Relaxed structures: MoSeTe

In a sheet of MoSeTe, every Mo atom was replaced by Nb, W or Re. Each began in the structure of MoSeTe, and the atoms and the in-plane lattice relaxed within its symmetry.

A sheet of NbSeTe, relaxed in PBE (GPAW):
3
Lattice="3.5824 0 0 -1.7912 3.1024 0 0 0 16.5385" pbc="T T F"
Te 1.791 1.034 6.507
Nb 0 2.068 8.422
Se 1.791 1.034 10.005

A sheet of NbSeTe, held on the lattice of MoSeTe, relaxed in PBE (GPAW):
3
Lattice="3.4312 0 0 -1.7156 2.9715 0 0 0 16.4988" pbc="T T F"
Te 1.716 0.99 6.43
Nb 0 1.981 8.397
Se 1.716 0.99 10.05
